Relaxed structures: BaPI

Biaxial strain was applied to BaPI in the (010) plane. Positive strain is tensile. Indices refer to the conventional cell of the ordered crystal (Cc). The atoms and the rest of the lattice relaxed, so that the only stress is the imposed one.

BaPI (Cc), +0.8% biaxial strain in the (010) plane, relaxed in PBE:
{"group": "Cc", "cell": {"a": 10.225, "b": 5.033, "c": 9.738, "beta": 117.59}, "sites": [["Ba", "4a", 0.4946, 0.3737, 0.7469], ["I", "4a", 0.1558, 0.3709, 0.0297], ["P", "4a", 0.3496, 0.1118, 0.9734]]}

BaPI (Cc), +1.6% biaxial strain in the (010) plane, relaxed in PBE:
{"group": "Cc", "cell": {"a": 10.306, "b": 4.986, "c": 9.815, "beta": 117.59}, "sites": [["Ba", "4a", 0.4942, 0.3744, 0.7458], ["I", "4a", 0.1562, 0.3709, 0.0302], ["P", "4a", 0.3496, 0.113, 0.974]]}

BaPI (Cc), +2.4% biaxial strain in the (010) plane, relaxed in PBE:
{"group": "Cc", "cell": {"a": 10.387, "b": 4.948, "c": 9.893, "beta": 117.59}, "sites": [["Ba", "4a", 0.4937, 0.3746, 0.7447], ["I", "4a", 0.1568, 0.3705, 0.0306], ["P", "4a", 0.3495, 0.1144, 0.9747]]}

BaPI (Cc), +2.4% biaxial strain in the (010) plane, other dimensions held, relaxed in PBE:
{"group": "Cc", "cell": {"a": 10.387, "b": 5.081, "c": 9.893, "beta": 117.59}, "sites": [["Ba", "4a", 0.4932, 0.3707, 0.7457], ["I", "4a", 0.1571, 0.3676, 0.029], ["P", "4a", 0.3497, 0.1125, 0.9752]]}
